Relaxed structures: RhAl

In RhAl, a fraction x of the Rh atoms was replaced by Cu. Every composition used one cell of 8 atoms with 4 of these sites, and the atoms and the lattice relaxed.

RhAl (Pm-3m), relaxed in HISS (our DFT code):
{"group": "Pm-3m", "cell": {"a": 2.958}, "sites": [["Al", "1b", 0.5, 0.5, 0.5], ["Rh", "1a", 0, 0, 0]]}

CuRh3Al4 (Im-3m), relaxed in PBEsol (our DFT code):
{"group": "Im-3m", "cell": {"a": 5.944}, "sites": [["Al", "8c", 0.25, 0.25, 0.25], ["Cu", "2a", 0, 0, 0], ["Rh", "6b", 0, 0, 0.5]]}

CuRh3Al4 (Im-3m), relaxed in r2SCAN-L (VASP):
{"group": "Im-3m", "cell": {"a": 5.973}, "sites": [["Al", "8c", 0.25, 0.25, 0.25], ["Cu", "2a", 0, 0, 0], ["Rh", "6b", 0, 0, 0.5]]}

CuRh3Al4 (Im-3m), relaxed in HSE06 (our DFT code):
{"group": "Im-3m", "cell": {"a": 5.947}, "sites": [["Al", "8c", 0.25, 0.25, 0.25], ["Cu", "2a", 0, 0, 0], ["Rh", "6b", 0, 0, 0.5]]}

CuRh3Al4 (Im-3m), relaxed in HISS (our DFT code):
{"group": "Im-3m", "cell": {"a": 5.926}, "sites": [["Al", "8c", 0.25, 0.25, 0.25], ["Cu", "2a", 0, 0, 0], ["Rh", "6b", 0, 0, 0.5]]}

CuRhAl2 (P4/mmm), relaxed in r2SCAN (our DFT code):
{"group": "P4/mmm", "cell": {"a": 4.193, "c": 2.984}, "sites": [["Al", "2e", 0, 0.5, 0.5], ["Cu", "1a", 0, 0, 0], ["Rh", "1c", 0.5, 0.5, 0]]}

CuRhAl2 (P4/mmm), relaxed in LDA (VASP):
{"group": "P4/mmm", "cell": {"a": 4.157, "c": 2.958}, "sites": [["Al", "2e", 0, 0.5, 0.5], ["Cu", "1a", 0, 0, 0], ["Rh", "1c", 0.5, 0.5, 0]]}

CuRhAl2 (P4/mmm), relaxed in r2SCAN-L (VASP):
{"group": "P4/mmm", "cell": {"a": 4.2, "c": 3.0}, "sites": [["Al", "2e", 0, 0.5, 0.5], ["Cu", "1a", 0, 0, 0], ["Rh", "1c", 0.5, 0.5, 0]]}

CuRhAl2 (P4/mmm), relaxed in HSE06 (our DFT code):
{"group": "P4/mmm", "cell": {"a": 4.217, "c": 2.964}, "sites": [["Al", "2e", 0, 0.5, 0.5], ["Cu", "1a", 0, 0, 0], ["Rh", "1c", 0.5, 0.5, 0]]}

CuRhAl2 (P4/mmm), relaxed in HISS (our DFT code):
{"group": "P4/mmm", "cell": {"a": 4.216, "c": 2.938}, "sites": [["Al", "2e", 0, 0.5, 0.5], ["Cu", "1a", 0, 0, 0], ["Rh", "1c", 0.5, 0.5, 0]]}

Cu3RhAl4 (Im-3m), relaxed in PBEsol (our DFT code):
{"group": "Im-3m", "cell": {"a": 5.916}, "sites": [["Al", "8c", 0.25, 0.25, 0.25], ["Cu", "6b", 0, 0, 0.5], ["Rh", "2a", 0, 0, 0]]}

Cu3RhAl4 (Im-3m), relaxed in r2SCAN-L (VASP):
{"group": "Im-3m", "cell": {"a": 5.937}, "sites": [["Al", "8c", 0.25, 0.25, 0.25], ["Cu", "6b", 0, 0, 0.5], ["Rh", "2a", 0, 0, 0]]}

Cu3RhAl4 (Im-3m), relaxed in HSE06 (our DFT code):
{"group": "Im-3m", "cell": {"a": 5.95}, "sites": [["Al", "8c", 0.25, 0.25, 0.25], ["Cu", "6b", 0, 0, 0.5], ["Rh", "2a", 0, 0, 0]]}

Cu3RhAl4 (Im-3m), relaxed in HISS (our DFT code):
{"group": "Im-3m", "cell": {"a": 5.932}, "sites": [["Al", "8c", 0.25, 0.25, 0.25], ["Cu", "6b", 0, 0, 0.5], ["Rh", "2a", 0, 0, 0]]}

CuAl (Pm-3m), relaxed in r2SCAN-L (VASP):
{"group": "Pm-3m", "cell": {"a": 2.963}, "sites": [["Al", "1b", 0.5, 0.5, 0.5], ["Cu", "1a", 0, 0, 0]]}

CuAl (Pm-3m), relaxed in HSE06 (our DFT code):
{"group": "Pm-3m", "cell": {"a": 2.984}, "sites": [["Al", "1b", 0.5, 0.5, 0.5], ["Cu", "1a", 0, 0, 0]]}

CuAl (Pm-3m), relaxed in HISS (our DFT code):
{"group": "Pm-3m", "cell": {"a": 2.974}, "sites": [["Al", "1b", 0.5, 0.5, 0.5], ["Cu", "1a", 0, 0, 0]]}
